Relaxed structures: Sn3Si5Ge8

In Sn3Si5Ge8, one Si atom in 15 (site 1 of 5) was replaced by B or In. All runs used one cell of 48 atoms, in which the atoms and the lattice relaxed.

Sn3Si5Ge8 (P3m1), relaxed in r2SCAN:
{"group": "P3m1", "cell": {"a": 4.057, "c": 26.89}, "sites": [["Ge", "1a", 0, 0, 0.1252], ["Ge", "1a", 0, 0, 0.3803], ["Ge", "1a", 0, 0, 0.6173], ["Ge", "1a", 0, 0, 0.8707], ["Ge", "1b", "1/3", "2/3", 0.0078], ["Ge", "1b", "1/3", "2/3", 0.2622], ["Ge", "1b", "1/3", "2/3", 0.4988], ["Ge", "1b", "1/3", "2/3", 0.7347], ["Si", "1a", 0, 0, 0.0359], ["Si", "1a", 0, 0, 0.29], ["Si", "1a", 0, 0, 0.5271], ["Si", "1b", "1/3", "2/3", 0.4086], ["Si", "1b", "1/3", "2/3", 0.6455], ["Sn", "1a", 0, 0, 0.7732], ["Sn", "1b", "1/3", "2/3", 0.1636], ["Sn", "1b", "1/3", "2/3", 0.9091]]}

Sn3Si5Ge8 (P3m1), relaxed in PBEsol:
{"group": "P3m1", "cell": {"a": 4.05, "c": 26.816}, "sites": [["Ge", "1a", 0, 0, 0.1249], ["Ge", "1a", 0, 0, 0.3806], ["Ge", "1a", 0, 0, 0.6171], ["Ge", "1a", 0, 0, 0.8708], ["Ge", "1b", "1/3", "2/3", 0.0081], ["Ge", "1b", "1/3", "2/3", 0.2627], ["Ge", "1b", "1/3", "2/3", 0.4988], ["Ge", "1b", "1/3", "2/3", 0.7343], ["Si", "1a", 0, 0, 0.0355], ["Si", "1a", 0, 0, 0.2902], ["Si", "1a", 0, 0, 0.5268], ["Si", "1b", "1/3", "2/3", 0.4085], ["Si", "1b", "1/3", "2/3", 0.6449], ["Sn", "1a", 0, 0, 0.7732], ["Sn", "1b", "1/3", "2/3", 0.1641], ["Sn", "1b", "1/3", "2/3", 0.9094]]}

Sn3Si5Ge8 (P3m1), relaxed in r2SCAN+SOC:
{"group": "P3m1", "cell": {"a": 4.055, "c": 26.894}, "sites": [["Ge", "1a", 0, 0, 0.1292], ["Ge", "1a", 0, 0, 0.3827], ["Ge", "1a", 0, 0, 0.6197], ["Ge", "1a", 0, 0, 0.8749], ["Ge", "1b", "1/3", "2/3", 0.2651], ["Ge", "1b", "1/3", "2/3", 0.5012], ["Ge", "1b", "1/3", "2/3", 0.738], ["Ge", "1b", "1/3", "2/3", 0.9923], ["Si", "1a", 0, 0, 0.4729], ["Si", "1a", 0, 0, 0.71], ["Si", "1a", 0, 0, 0.9641], ["Si", "1b", "1/3", "2/3", 0.3543], ["Si", "1b", "1/3", "2/3", 0.5914], ["Sn", "1a", 0, 0, 0.2267], ["Sn", "1b", "1/3", "2/3", 0.091], ["Sn", "1b", "1/3", "2/3", 0.8366]]}

B substituting for Si (site 1 of 5) in Sn3Si5Ge8 (P3m1), 1 in 15, relaxed in r2SCAN:
{"group": "P31m", "cell": {"a": 6.963, "c": 26.886}, "sites": [["B", "1a", 0, 0, 0.5275], ["Ge", "1a", 0, 0, 0.1252], ["Ge", "1a", 0, 0, 0.3806], ["Ge", "1a", 0, 0, 0.6072], ["Ge", "1a", 0, 0, 0.8703], ["Ge", "2b", "1/3", "2/3", 0.1249], ["Ge", "2b", "1/3", "2/3", 0.3835], ["Ge", "2b", "1/3", "2/3", 0.6156], ["Ge", "2b", "1/3", "2/3", 0.8687], ["Ge", "3c", 0, 0.3007, 0.5023], ["Ge", "3c", 0, 0.3301, 0.7316], ["Ge", "3c", 0, 0.3336, 0.0074], ["Ge", "3c", 0, 0.3344, 0.2637], ["Si", "1a", 0, 0, 0.036], ["Si", "1a", 0, 0, 0.2911], ["Si", "2b", "1/3", "2/3", 0.036], ["Si", "2b", "1/3", "2/3", 0.293], ["Si", "2b", "1/3", "2/3", 0.5259], ["Si", "3c", 0, 0.3283, 0.6426], ["Si", "3c", 0, 0.3289, 0.412], ["Sn", "1a", 0, 0, 0.7734], ["Sn", "2b", "1/3", "2/3", 0.7712], ["Sn", "3c", 0, 0.334, 0.1653], ["Sn", "3c", 0, 0.3348, 0.9088]]}

B substituting for Si (site 1 of 5) in Sn3Si5Ge8 (P3m1), 1 in 15, relaxed in PBEsol:
{"group": "P31m", "cell": {"a": 6.946, "c": 26.827}, "sites": [["B", "1a", 0, 0, 0.4729], ["Ge", "1a", 0, 0, 0.1295], ["Ge", "1a", 0, 0, 0.3936], ["Ge", "1a", 0, 0, 0.6193], ["Ge", "1a", 0, 0, 0.8746], ["Ge", "2b", "1/3", "2/3", 0.1316], ["Ge", "2b", "1/3", "2/3", 0.3848], ["Ge", "2b", "1/3", "2/3", 0.616], ["Ge", "2b", "1/3", "2/3", 0.875], ["Ge", "3c", 0, 0.6654, 0.7358], ["Ge", "3c", 0, 0.6663, 0.9924], ["Ge", "3c", 0, 0.6707, 0.269], ["Ge", "3c", 0, 0.7008, 0.4975], ["Si", "1a", 0, 0, 0.7088], ["Si", "1a", 0, 0, 0.9639], ["Si", "2b", "1/3", "2/3", 0.4747], ["Si", "2b", "1/3", "2/3", 0.7066], ["Si", "2b", "1/3", "2/3", 0.964], ["Si", "3c", 0, 0.6711, 0.5879], ["Si", "3c", 0, 0.6722, 0.3581], ["Sn", "1a", 0, 0, 0.2263], ["Sn", "2b", "1/3", "2/3", 0.229], ["Sn", "3c", 0, 0.6646, 0.091], ["Sn", "3c", 0, 0.6659, 0.8342]]}

B substituting for Si (site 1 of 5) in Sn3Si5Ge8 (P3m1), 1 in 15, relaxed in r2SCAN+SOC:
{"group": "P31m", "cell": {"a": 6.962, "c": 26.881}, "sites": [["B", "1a", 0, 0, 0.4725], ["Ge", "1a", 0, 0, 0.1297], ["Ge", "1a", 0, 0, 0.3928], ["Ge", "1a", 0, 0, 0.6194], ["Ge", "1a", 0, 0, 0.8747], ["Ge", "2b", "1/3", "2/3", 0.1313], ["Ge", "2b", "1/3", "2/3", 0.3844], ["Ge", "2b", "1/3", "2/3", 0.6165], ["Ge", "2b", "1/3", "2/3", 0.875], ["Ge", "3c", 0, 0.6657, 0.7363], ["Ge", "3c", 0, 0.6664, 0.9926], ["Ge", "3c", 0, 0.6699, 0.2683], ["Ge", "3c", 0, 0.6993, 0.4978], ["Si", "1a", 0, 0, 0.7089], ["Si", "1a", 0, 0, 0.9639], ["Si", "2b", "1/3", "2/3", 0.4741], ["Si", "2b", "1/3", "2/3", 0.7071], ["Si", "2b", "1/3", "2/3", 0.964], ["Si", "3c", 0, 0.6711, 0.588], ["Si", "3c", 0, 0.6717, 0.3574], ["Sn", "1a", 0, 0, 0.2267], ["Sn", "2b", "1/3", "2/3", 0.2288], ["Sn", "3c", 0, 0.6652, 0.0912], ["Sn", "3c", 0, 0.666, 0.8348]]}

In substituting for Si (site 1 of 5) in Sn3Si5Ge8 (P3m1), 1 in 15, relaxed in r2SCAN:
{"group": "P31m", "cell": {"a": 7.034, "c": 27.085}, "sites": [["Ge", "1a", 0, 0, 0.1243], ["Ge", "1a", 0, 0, 0.3812], ["Ge", "1a", 0, 0, 0.6222], ["Ge", "1a", 0, 0, 0.8699], ["Ge", "2b", "1/3", "2/3", 0.1245], ["Ge", "2b", "1/3", "2/3", 0.378], ["Ge", "2b", "1/3", "2/3", 0.6168], ["Ge", "2b", "1/3", "2/3", 0.8723], ["Ge", "3c", 0, 0.3323, 0.2614], ["Ge", "3c", 0, 0.3328, 0.0078], ["Ge", "3c", 0, 0.3381, 0.7358], ["Ge", "3c", 0, 0.3558, 0.497], ["In", "1a", 0, 0, 0.5261], ["Si", "1a", 0, 0, 0.036], ["Si", "1a", 0, 0, 0.2908], ["Si", "2b", "1/3", "2/3", 0.0358], ["Si", "2b", "1/3", "2/3", 0.2888], ["Si", "2b", "1/3", "2/3", 0.5262], ["Si", "3c", 0, 0.3342, 0.647], ["Si", "3c", 0, 0.3392, 0.408], ["Sn", "1a", 0, 0, 0.7725], ["Sn", "2b", "1/3", "2/3", 0.7757], ["Sn", "3c", 0, 0.3311, 0.9098], ["Sn", "3c", 0, 0.3328, 0.1635]]}

In substituting for Si (site 1 of 5) in Sn3Si5Ge8 (P3m1), 1 in 15, relaxed in PBEsol:
{"group": "P31m", "cell": {"a": 7.024, "c": 27.001}, "sites": [["Ge", "1a", 0, 0, 0.1246], ["Ge", "1a", 0, 0, 0.3815], ["Ge", "1a", 0, 0, 0.6219], ["Ge", "1a", 0, 0, 0.8695], ["Ge", "2b", "1/3", "2/3", 0.1247], ["Ge", "2b", "1/3", "2/3", 0.3781], ["Ge", "2b", "1/3", "2/3", 0.6164], ["Ge", "2b", "1/3", "2/3", 0.8725], ["Ge", "3c", 0, 0.3321, 0.262], ["Ge", "3c", 0, 0.3327, 0.0083], ["Ge", "3c", 0, 0.3388, 0.7353], ["Ge", "3c", 0, 0.3555, 0.4969], ["In", "1a", 0, 0, 0.5256], ["Si", "1a", 0, 0, 0.0361], ["Si", "1a", 0, 0, 0.291], ["Si", "2b", "1/3", "2/3", 0.0359], ["Si", "2b", "1/3", "2/3", 0.2887], ["Si", "2b", "1/3", "2/3", 0.5259], ["Si", "3c", 0, 0.3346, 0.6465], ["Si", "3c", 0, 0.3388, 0.4077], ["Sn", "1a", 0, 0, 0.772], ["Sn", "2b", "1/3", "2/3", 0.7758], ["Sn", "3c", 0, 0.3305, 0.9101], ["Sn", "3c", 0, 0.3328, 0.1639]]}

In substituting for Si (site 1 of 5) in Sn3Si5Ge8 (P3m1), 1 in 15, relaxed in r2SCAN+SOC:
{"group": "P31m", "cell": {"a": 7.034, "c": 27.075}, "sites": [["Ge", "1a", 0, 0, 0.1245], ["Ge", "1a", 0, 0, 0.3811], ["Ge", "1a", 0, 0, 0.6222], ["Ge", "1a", 0, 0, 0.87], ["Ge", "2b", "1/3", "2/3", 0.1246], ["Ge", "2b", "1/3", "2/3", 0.3779], ["Ge", "2b", "1/3", "2/3", 0.6168], ["Ge", "2b", "1/3", "2/3", 0.8723], ["Ge", "3c", 0, 0.3323, 0.2612], ["Ge", "3c", 0, 0.3328, 0.008], ["Ge", "3c", 0, 0.338, 0.7358], ["Ge", "3c", 0, 0.3557, 0.4969], ["In", "1a", 0, 0, 0.5261], ["Si", "1a", 0, 0, 0.0361], ["Si", "1a", 0, 0, 0.2906], ["Si", "2b", "1/3", "2/3", 0.036], ["Si", "2b", "1/3", "2/3", 0.2886], ["Si", "2b", "1/3", "2/3", 0.5262], ["Si", "3c", 0, 0.3342, 0.6471], ["Si", "3c", 0, 0.3391, 0.4079], ["Sn", "1a", 0, 0, 0.7726], ["Sn", "2b", "1/3", "2/3", 0.7757], ["Sn", "3c", 0, 0.3312, 0.9099], ["Sn", "3c", 0, 0.3328, 0.1633]]}
